Computed properties of Pt12FeNi2 (I4/m)

This crystal was built from Pt4Ni (I4/m) by replacing 33.3% of the Ni by Co in an ordered pattern, then replacing Co by Fe.

The geometry is from PBEsol (VASP, 500 eV cutoff) under symmetry constraints. Values from the machine-learned potential SevenNet-0 follow a separate relaxation.

Computing times, on virtual CPUs of a shared Intel Xeon server
Method | k-points | One run
PBEsol (VASP) | 6×6×6 | not given
SevenNet-0 | n/a | under 1 s on 1 CPU
PBEsol+DMFT (w2dynamics) | 6×6×6 | 23 min on 8 CPUs
One run is the wall time to compute the 15-atom cell from scratch, at fixed geometry with those k-points, plus any analysis of its bands, orbitals and charges, which differs between methods. DMFT's k-points and times are for primitive cells, which can have fewer atoms, and one run covers its bands and all the iterations of its loop.

The density of states is a broadened average over interpolated bands, and can be 20% or more from the value at the Fermi level itself. The spins were started parallel, and another order may lie lower.

data_Pt12FeNi2
_symmetry_space_group_name_H-M 'I4/m'
_symmetry_Int_Tables_number 87
_cell_length_a 6.085
_cell_length_b 6.085
_cell_length_c 11.573
_cell_angle_alpha 90
_cell_angle_beta 90
_cell_angle_gamma 90
loop_
_atom_site_label
_atom_site_fract_x
_atom_site_fract_y
_atom_site_fract_z
Fe1 0 0 0
Ni1 0 0 0.3338
Pt1 0.3964 0.2015 0
Pt2 0.1043 0.2973 0.1664

At 0 K, SevenNet-0 finds no imaginary vibration in a supercell of 60 atoms.

Property | PBEsol | SevenNet-0
Formation energy (eV/atom) | −0.067 | −0.031
Spin moment per atom (μB) | 0.43 | n/a
Volume per atom (Å³) | 14.28 | 14.85
Bulk modulus (GPa) | n/a | 220
Density of states within 0.4 eV of E_F (states/eV per atom) | 1.34 | n/a

It has no band gap in PBEsol, and the states at the Fermi level are mainly Pt d. Dynamical mean-field theory (PBEsol+DMFT in w2dynamics; U = 6.6 eV and J = 0.82 eV on Fe d; U = 8.5 eV and J = 0.93 eV on Ni d) describes the paramagnet at 600 K. Such results depend on U and J. The paramagnet is a metal whose carriers scatter off the localised d electrons of Fe, so no mass enhancement is given. It has unscreened d moments of up to 2.8 μB.